Relaxed structures: MgGa2O4

One point defect at a time was put into MgGa2O4: O vacancy (site 2 of 4); Mg vacancy (4-fold site); Li interstitial. The perfect cell has 28 atoms. Its lattice was held, and the atoms relaxed.

MgGa2O4 (R3m), relaxed in PBEsol (VASP):
{"group": "R3m", "cell": {"a": 5.898, "c": 14.395}, "sites": [["Ga", "3a", 0, 0, 0.8803], ["Ga", "9b", 0.0083, 0.5042, 0.0013], ["Mg", "3a", 0, 0, 0.1211], ["Mg", "3a", 0, 0, 0.4982], ["O", "3a", 0, 0, 0.2578], ["O", "3a", 0, 0, 0.7453], ["O", "9b", 0.0179, 0.5089, 0.2552], ["O", "9b", 0.1788, 0.3576, 0.0759]]}

A neutral O vacancy (site 2 of 4) in MgGa2O4 (R3m), 28-atom cell, relaxed in PBEsol (VASP):
27
Lattice="-2.9492 5.1082 0 2.9492 5.1082 0 -2.9492 1.7027 -9.5969" pbc="T T T"
Ga -4.419 4.259 -9.585
Ga -1.538 4.259 -9.569
Ga -2.979 6.755 -9.569
O -2.981 3.505 -8.497
O -4.354 5.882 -8.497
O -1.609 5.882 -8.493
O -2.972 8.501 -8.462
Mg -0.029 6.794 -7.809
Mg -2.986 5.087 -7.218
Ga -2.951 8.513 -6.525
O -1.578 4.266 -5.935
O -2.993 6.717 -5.935
O -1.395 9.411 -5.915
Ga -1.113 6.168 -5.149
Ga -2.906 3.478 -4.672
Ga -4.339 5.961 -4.672
O 0.008 5.249 -3.766
O -1.349 7.599 -3.766
O -1.579 2.494 -3.695
O -2.986 5.087 -3.587
Mg 0.027 3.421 -3.076
Mg -0.065 6.773 -2.441
Ga -2.985 5.087 -1.688
O -0.024 3.392 -1.09
O -1.428 5.987 -1.111
O 1.352 5.991 -1.118
O -0.035 8.392 -1.118

A neutral Mg vacancy (4-fold site) in MgGa2O4 (R3m), 28-atom cell, spin-polarized, relaxed in PBEsol (VASP):
27
Lattice="-2.9492 5.1082 0 2.9492 5.1082 0 -2.9492 1.7027 -9.5969" pbc="T T T"
O -2.949 3.637 -8.503
O -4.223 5.843 -8.503
O -1.676 5.843 -8.503
O -2.949 8.514 -8.5
Mg -2.949 5.108 -7.115
Ga -2.949 8.514 -6.553
O -1.541 4.295 -5.898
O -2.949 6.734 -5.898
O -1.408 9.404 -5.898
O 0 6.811 -5.824
Ga -1.432 5.984 -4.789
Ga 1.432 5.984 -4.789
Ga 0 8.464 -4.789
O -1.585 2.49 -3.686
O -2.949 5.108 -3.662
O 0 5.236 -3.686
O -1.364 7.598 -3.686
Mg 0 3.405 -3.091
Mg 0 6.811 -2.439
Ga -2.949 5.108 -1.737
O 0 3.405 -1.126
O -1.4 6.003 -1.124
O 1.4 6.003 -1.124
O 0 8.427 -1.124
Ga -1.454 2.566 -0.02
Ga 1.454 2.566 -0.02
Ga 0 5.084 -0.02

A neutral Li interstitial in MgGa2O4 (R3m), 28-atom cell, relaxed in PBEsol (VASP):
29
Lattice="-2.9492 5.1082 0 2.9492 5.1082 0 -2.9492 1.7027 -9.5969" pbc="T T T"
Ga -3.065 6.83 -9.532
Ga -1.554 9.442 -9.51
O -3.016 3.566 -8.527
O -4.375 5.931 -8.466
O -1.646 5.942 -8.533
O -3.037 8.566 -8.463
Mg -0.059 6.846 -7.84
Mg -2.957 5.115 -7.218
Ga -2.895 8.479 -6.536
O -1.508 4.268 -5.951
O -2.879 6.684 -5.899
O 0.125 6.734 -5.883
O -1.332 9.36 -5.906
Ga -2.844 3.307 -4.858
Ga -1.347 5.891 -4.834
Ga -4.353 5.923 -4.742
O -1.191 7.492 -3.788
O -2.863 5.05 -3.653
O 0.071 5.141 -3.664
O -1.458 2.482 -3.63
Mg 0.315 3.292 -3.11
Li -1.638 3.924 -2.432
Mg -0.031 6.749 -2.423
Ga -3.183 5.315 -1.647
O -0.086 8.522 -1.183
O -0.132 3.474 -1.15
O -1.499 6.066 -1.138
O 1.2 6.121 -1.029
Ga 1.361 2.632 -0.012
